Relaxed structures: Ba2MgPd4Sb3

One point defect at a time was put into Ba2MgPd4Sb3: Pd vacancy (site 1 of 3); Sb-on-Pd antisite (site 1 of 3). The perfect cell has 40 atoms. Its lattice was held, and the atoms relaxed.

Ba2MgPd4Sb3 (P-4m2), relaxed in r2SCAN:
{"group": "P-4m2", "cell": {"a": 4.705, "c": 10.849}, "sites": [["Ba", "2g", 0, 0.5, 0.2576], ["Mg", "1a", 0, 0, 0], ["Pd", "1c", 0.5, 0.5, 0.5], ["Pd", "1d", 0, 0, 0.5], ["Pd", "2g", 0, 0.5, 0.8758], ["Sb", "1b", 0.5, 0.5, 0], ["Sb", "2g", 0, 0.5, 0.6247]]}

Ba2MgPd4Sb3 (P-4m2), relaxed in PBEsol:
{"group": "P-4m2", "cell": {"a": 4.656, "c": 10.719}, "sites": [["Ba", "2g", 0, 0.5, 0.2566], ["Mg", "1a", 0, 0, 0], ["Pd", "1c", 0.5, 0.5, 0.5], ["Pd", "1d", 0, 0, 0.5], ["Pd", "2g", 0, 0.5, 0.8749], ["Sb", "1b", 0.5, 0.5, 0], ["Sb", "2g", 0, 0.5, 0.6252]]}

Ba2MgPd4Sb3 (P-4m2), relaxed in r2SCAN+SOC:
{"group": "P-4m2", "cell": {"a": 4.704, "c": 10.851}, "sites": [["Ba", "2g", 0, 0.5, 0.2576], ["Mg", "1a", 0, 0, 0], ["Pd", "1c", 0.5, 0.5, 0.5], ["Pd", "1d", 0, 0, 0.5], ["Pd", "2g", 0, 0.5, 0.8759], ["Sb", "1b", 0.5, 0.5, 0], ["Sb", "2g", 0, 0.5, 0.6249]]}

A neutral Pd vacancy (site 1 of 3) in Ba2MgPd4Sb3 (P-4m2), 40-atom cell, relaxed in r2SCAN:
{"group": "I-4m2", "cell": {"a": 9.409, "c": 21.699}, "sites": [["Ba", "8i", 0, 0.2511, 0.8715], ["Ba", "8i", 0, 0.2558, 0.3682], ["Mg", "8g", 0.2486, 0.2486, 0.5], ["Pd", "2d", 0, 0.5, 0.75], ["Pd", "4e", 0, 0, 0.2496], ["Pd", "8h", 0.2492, 0.2508, 0.25], ["Pd", "8i", 0, 0.2492, 0.5626], ["Pd", "8i", 0, 0.2499, 0.0619], ["Sb", "2a", 0, 0, 0], ["Sb", "2b", 0, 0, 0.5], ["Sb", "4f", 0, 0.5, 0.5003], ["Sb", "8i", 0, 0.2439, 0.1875], ["Sb", "8i", 0, 0.2491, 0.6879]]}

A neutral Pd vacancy (site 1 of 3) in Ba2MgPd4Sb3 (P-4m2), 40-atom cell, relaxed in PBEsol:
{"group": "I-4m2", "cell": {"a": 9.312, "c": 21.437}, "sites": [["Ba", "8i", 0, 0.2496, 0.8718], ["Ba", "8i", 0, 0.2545, 0.3692], ["Mg", "8g", 0.2493, 0.2493, 0.5], ["Pd", "2d", 0, 0.5, 0.75], ["Pd", "4e", 0, 0, 0.2499], ["Pd", "8h", 0.25, 0.25, 0.75], ["Pd", "8i", 0, 0.2495, 0.5628], ["Pd", "8i", 0, 0.2502, 0.0629], ["Sb", "2a", 0, 0, 0], ["Sb", "2b", 0, 0, 0.5], ["Sb", "4f", 0, 0.5, 0.5003], ["Sb", "8i", 0, 0.2468, 0.1882], ["Sb", "8i", 0, 0.2498, 0.6874]]}

A neutral Pd vacancy (site 1 of 3) in Ba2MgPd4Sb3 (P-4m2), 40-atom cell, relaxed in r2SCAN+SOC:
{"group": "I-4m2", "cell": {"a": 9.407, "c": 21.703}, "sites": [["Ba", "8i", 0, 0.251, 0.8715], ["Ba", "8i", 0, 0.2557, 0.3682], ["Mg", "8g", 0.2486, 0.2486, 0.5], ["Pd", "2d", 0, 0.5, 0.75], ["Pd", "4e", 0, 0, 0.2497], ["Pd", "8h", 0.2493, 0.2507, 0.25], ["Pd", "8i", 0, 0.2492, 0.5626], ["Pd", "8i", 0, 0.2499, 0.0619], ["Sb", "2a", 0, 0, 0], ["Sb", "2b", 0, 0, 0.5], ["Sb", "4f", 0, 0.5, 0.5003], ["Sb", "8i", 0, 0.2441, 0.1875], ["Sb", "8i", 0, 0.2492, 0.6878]]}

A neutral Sb-on-Pd antisite (site 1 of 3) in Ba2MgPd4Sb3 (P-4m2), 40-atom cell, relaxed in r2SCAN:
{"group": "I-4m2", "cell": {"a": 9.409, "c": 21.699}, "sites": [["Ba", "8i", 0, 0.2485, 0.3721], ["Ba", "8i", 0, 0.2604, 0.8722], ["Mg", "8g", 0.2482, 0.2482, 0.5], ["Pd", "2d", 0, 0.5, 0.75], ["Pd", "4e", 0, 0, 0.25], ["Pd", "8h", 0.2427, 0.2573, 0.25], ["Pd", "8i", 0, 0.2492, 0.5622], ["Pd", "8i", 0, 0.2505, 0.0582], ["Sb", "2a", 0, 0, 0], ["Sb", "2b", 0, 0, 0.5], ["Sb", "2c", 0, 0.5, 0.25], ["Sb", "4f", 0, 0.5, 0.5005], ["Sb", "8i", 0, 0.2276, 0.1795], ["Sb", "8i", 0, 0.2484, 0.688]]}

A neutral Sb-on-Pd antisite (site 1 of 3) in Ba2MgPd4Sb3 (P-4m2), 40-atom cell, relaxed in PBEsol:
{"group": "I-4m2", "cell": {"a": 9.312, "c": 21.437}, "sites": [["Ba", "8i", 0, 0.2488, 0.3725], ["Ba", "8i", 0, 0.26, 0.8728], ["Mg", "8g", 0.2478, 0.2478, 0.5], ["Pd", "2d", 0, 0.5, 0.75], ["Pd", "4e", 0, 0, 0.2509], ["Pd", "8h", 0.2426, 0.2574, 0.25], ["Pd", "8i", 0, 0.2492, 0.563], ["Pd", "8i", 0, 0.2508, 0.0584], ["Sb", "2a", 0, 0, 0], ["Sb", "2b", 0, 0, 0.5], ["Sb", "2c", 0, 0.5, 0.25], ["Sb", "4f", 0, 0.5, 0.5007], ["Sb", "8i", 0, 0.2268, 0.1794], ["Sb", "8i", 0, 0.2491, 0.688]]}

A neutral Sb-on-Pd antisite (site 1 of 3) in Ba2MgPd4Sb3 (P-4m2), 40-atom cell, relaxed in r2SCAN+SOC:
{"group": "I-4m2", "cell": {"a": 9.407, "c": 21.703}, "sites": [["Ba", "8i", 0, 0.2485, 0.3722], ["Ba", "8i", 0, 0.2604, 0.8722], ["Mg", "8g", 0.2482, 0.2482, 0.5], ["Pd", "2d", 0, 0.5, 0.75], ["Pd", "4e", 0, 0, 0.25], ["Pd", "8h", 0.2429, 0.2571, 0.25], ["Pd", "8i", 0, 0.2493, 0.5623], ["Pd", "8i", 0, 0.2505, 0.0583], ["Sb", "2a", 0, 0, 0], ["Sb", "2b", 0, 0, 0.5], ["Sb", "2c", 0, 0.5, 0.25], ["Sb", "4f", 0, 0.5, 0.5005], ["Sb", "8i", 0, 0.2276, 0.1795], ["Sb", "8i", 0, 0.2484, 0.6879]]}
